Relaxed structures: Na2AuCoO4

Hydrostatic pressure was applied to Na2AuCoO4. The atoms and the lattice relaxed at each pressure.

Na2AuCoO4 (Pm), at 2 GPa, spin-polarized, relaxed in PBEsol (VASP):
{"group": "Pm", "cell": {"a": 3.409, "b": 5.645, "c": 5.739, "beta": 107.24}, "sites": [["Au", "1b", 0.2896, 0.5, 0.5793], ["Co", "1a", 0.2837, 0, 0.5673], ["Na", "1a", 0.0014, 0, 0.0034], ["Na", "1b", 0.5682, 0.5, 0.1356], ["O", "2c", 0.1709, 0.2361, 0.3416], ["O", "2c", 0.4023, 0.2252, 0.8048]]}

Na2AuCoO4 (Pm), at 4 GPa, spin-polarized, relaxed in PBEsol (VASP):
{"group": "Pm", "cell": {"a": 3.286, "b": 5.63, "c": 5.702, "beta": 106.71}, "sites": [["Au", "1b", 0.2897, 0.5, 0.5795], ["Co", "1a", 0.2836, 0, 0.567], ["Na", "1a", 0.0031, 0, 0.0075], ["Na", "1b", 0.5664, 0.5, 0.132], ["O", "2c", 0.1709, 0.2364, 0.3407], ["O", "2c", 0.4023, 0.2251, 0.8055]]}

Na2AuCoO4 (Pm), at 6 GPa, spin-polarized, relaxed in PBEsol (VASP):
{"group": "Pm", "cell": {"a": 3.194, "b": 5.616, "c": 5.665, "beta": 106.19}, "sites": [["Au", "1b", 0.2897, 0.5, 0.5796], ["Co", "1a", 0.2836, 0, 0.5668], ["Na", "1a", 0.0032, 0, 0.0107], ["Na", "1b", 0.5664, 0.5, 0.1292], ["O", "2c", 0.1709, 0.2367, 0.3399], ["O", "2c", 0.4023, 0.2251, 0.8062]]}

Na2AuCoO4 (Pm), at 8 GPa, spin-polarized, relaxed in PBEsol (VASP):
{"group": "Pm", "cell": {"a": 3.122, "b": 5.604, "c": 5.636, "beta": 105.9}, "sites": [["Au", "1b", 0.2897, 0.5, 0.5797], ["Co", "1a", 0.2835, 0, 0.5667], ["Na", "1a", 0.0047, 0, 0.0132], ["Na", "1b", 0.5653, 0.5, 0.1269], ["O", "2c", 0.1702, 0.2368, 0.3391], ["O", "2c", 0.4028, 0.2252, 0.8069]]}
